Relaxed structures: PtNi2

In PtNi2, every Ni atom was replaced by Fe, Cu or Pd. Each began in the structure of PtNi2, and the atoms and the lattice relaxed within its symmetry.

PtNi2 (P-3m1), spin-polarized, relaxed in AM05 (SIESTA):
{"group": "P-3m1", "cell": {"a": 2.62, "c": 6.14}, "sites": [["Ni", "2d", "1/3", "2/3", 0.847], ["Pt", "1b", 0, 0, 0.5]]}

PtFe2 (P-3m1), spin-polarized, unstable to distortion according to a learned potential, relaxed in PBEsol (Quantum ESPRESSO):
{"group": "P-3m1", "cell": {"a": 2.654, "c": 6.385}, "sites": [["Fe", "2d", "1/3", "2/3", 0.8402], ["Pt", "1b", 0, 0, 0.5]]}

PtFe2 (P-3m1), spin-polarized, unstable to distortion according to a learned potential, relaxed in AM05 (SIESTA):
{"group": "P-3m1", "cell": {"a": 2.65, "c": 6.377}, "sites": [["Fe", "2d", "1/3", "2/3", 0.84], ["Pt", "1b", 0, 0, 0.5]]}

PtCu2 (P-3m1), relaxed in PBEsol (Quantum ESPRESSO) (doubtful):
{"group": "P-3m1", "cell": {"a": 2.663, "c": 6.24}, "sites": [["Cu", "2d", "1/3", "2/3", 0.8441], ["Pt", "1b", 0, 0, 0.5]]}

PtCu2 (P-3m1), relaxed in AM05 (SIESTA):
{"group": "P-3m1", "cell": {"a": 2.656, "c": 6.255}, "sites": [["Cu", "2d", "1/3", "2/3", 0.8431], ["Pt", "1b", 0, 0, 0.5]]}

PtPd2 (P-3m1), relaxed in PBEsol (Quantum ESPRESSO):
{"group": "P-3m1", "cell": {"a": 2.744, "c": 6.757}, "sites": [["Pd", "2d", "1/3", "2/3", 0.8348], ["Pt", "1b", 0, 0, 0.5]]}

PtPd2 (P-3m1), relaxed in AM05 (SIESTA):
{"group": "P-3m1", "cell": {"a": 2.735, "c": 6.72}, "sites": [["Pd", "2d", "1/3", "2/3", 0.8347], ["Pt", "1b", 0, 0, 0.5]]}

PtPd2 (P-3m1), held on the lattice of PtNi2, relaxed in PBEsol (Quantum ESPRESSO):
{"group": "P-3m1", "cell": {"a": 2.628, "c": 6.155}, "sites": [["Pd", "2d", "1/3", "2/3", 0.836], ["Pt", "1b", 0, 0, 0.5]]}

PtPd2 (P-3m1), held on the lattice of PtNi2, relaxed in AM05 (SIESTA):
{"group": "P-3m1", "cell": {"a": 2.62, "c": 6.141}, "sites": [["Pd", "2d", "1/3", "2/3", 0.8361], ["Pt", "1b", 0, 0, 0.5]]}
